Relaxed structures: PtCu8

In PtCu8, every Pt atom was replaced by Co or Ru. Each began in the structure of PtCu8, and the atoms and the lattice relaxed within its symmetry.

PtCu8 (I4/mmm), relaxed in PBEsol (VASP):
{"group": "I4/mmm", "cell": {"a": 7.649, "c": 3.633}, "sites": [["Cu", "8h", 0.1703, 0.1703, 0.5], ["Cu", "8i", 0, 0.3371, 0], ["Pt", "2a", 0, 0, 0]]}
